Magnetic moments of NaCoGe2O6 (C222)

The starting structure is that of LiAlSi2O6 (C222), with Al replaced by Co, Li replaced by Na, and Si replaced by Ge.

Method
VASP relaxed the atoms and the lattice in PBE+U, with PBE PAW potentials (O, Na_pv, Co, Ge_d), a 520 eV cutoff, Gaussian smearing of 0.05 eV, U = 3.32 eV on Co d and 4×4×4 k-points along the computed cell's own vectors. r2SCAN was run once at that geometry, with no U, from the same starting spins. The spins are collinear and spin–orbit coupling is left out, so no moment has an orbital part. An atom's moment is the part within a sphere round it, so the atoms' moments needn't add up to the cell's. In a test, such moments on V to Ni lay typically 0.2 to 0.4 μB from measured ordered moments. In a test, a search of spin orders like the one below ended with antiparallel spins for three in four known antiferromagnets, and with parallel ones for seven in eight ferromagnets.

Computing times, on virtual CPUs of a shared Intel Xeon server
Method | k-points | Work | Runs | Total CPU time
PBE+U (VASP) | 4×4×4 | 1 cell of 20 atoms, relaxed | 22 | 9.4 h
r2SCAN (VASP) | 4×4×4 | 1 cell of 20 atoms, fixed geometry | 1 | 5.8 h
A total includes any relaxation, mostly from another method's geometry, and further runs for band edges, spin states, other properties or references, whose cells and meshes can differ.

A machine-learned potential finds that the relaxed structure, once disturbed, distorts and gains about 22 meV per atom or more. The PBE+U formation energy is against the pure elements, each relaxed by the same method but with no U on Co. It includes the fitted corrections of Wang et al. (2021) that the Materials Project uses: −0.687 eV for each O and −1.638 eV for each Co. In a test on known compounds, such values lay typically 0.05 eV per atom from measured enthalpies, and over 0.18 in one case of ten. It doesn't show whether the crystal is stable against other compounds.

Structure
The crystal is orthorhombic (C222). Its 20-atom cell in fractional coordinates:
a, b, c = 5.817, 8.089, 8.089 Å; α, β, γ = 88.07°, 68.93°, 68.93°
O 0.7969 0.7031 0.7031
O 0.4071 0.2213 0.5607
O 0.811 0.0607 0.7213
O 0.2031 0.2969 0.2969
O 0.5929 0.4393 0.7787
O 0.189 0.2787 0.9393
O 0.7969 0.2031 0.2031
O 0.4071 0.7213 0.0607
O 0.811 0.5607 0.2213
O 0.2031 0.7969 0.7969
O 0.5929 0.9393 0.2787
O 0.189 0.7787 0.4393
Na 0 0.25 0.75
Na 0 0.75 0.25
Co 0.5 0.25 0.75
Co 0.5 0.75 0.25
Ge 0 0.3315 0.1685
Ge 0.5 0.1685 0.3315
Ge 0 0.8315 0.6685
Ge 0.5 0.6685 0.8315

Spin moments in μB, in the same order of atoms:
PBE+U: 0.00 0.16 0.16 0.00 0.16 0.16 0.00 −0.16 −0.16 0.00 −0.16 −0.16 0.00 0.00 3.03 −3.03 0.00 0.00 0.00 0.00
r2SCAN: 0.00 0.17 0.17 0.00 0.17 0.17 0.00 −0.17 −0.17 0.00 −0.17 −0.17 0.00 0.00 2.99 −2.99 0.00 0.00 0.00 0.00

Results
Net spin moment of the 20-atom cell: PBE+U gives 0.00 μB, r2SCAN gives 0.00 μB
Formation energy: PBE+U gives −1.840 eV/atom
Volume: PBE+U gives 16.47 Å³ per atom

In PBE+U the state given has antiparallel spins that cancel, and a gap at the computed k-points. Its spins started with sizes of 0.6 μB on Co. The cell was doubled to hold this order. The crystal was first relaxed from a start with parallel spins, and two other patterns of signs were then tried at that geometry. The lower lay 19 meV per atom of Co below the first state, so it was relaxed in its turn and is the one given. The first had parallel spins, with a net moment of 8.00 μB for this cell. An order that wasn't tried may lie lower. The relaxation kept the symmetry of the atoms and their starting spins. Any distortions of under 0.02 Å were then averaged out.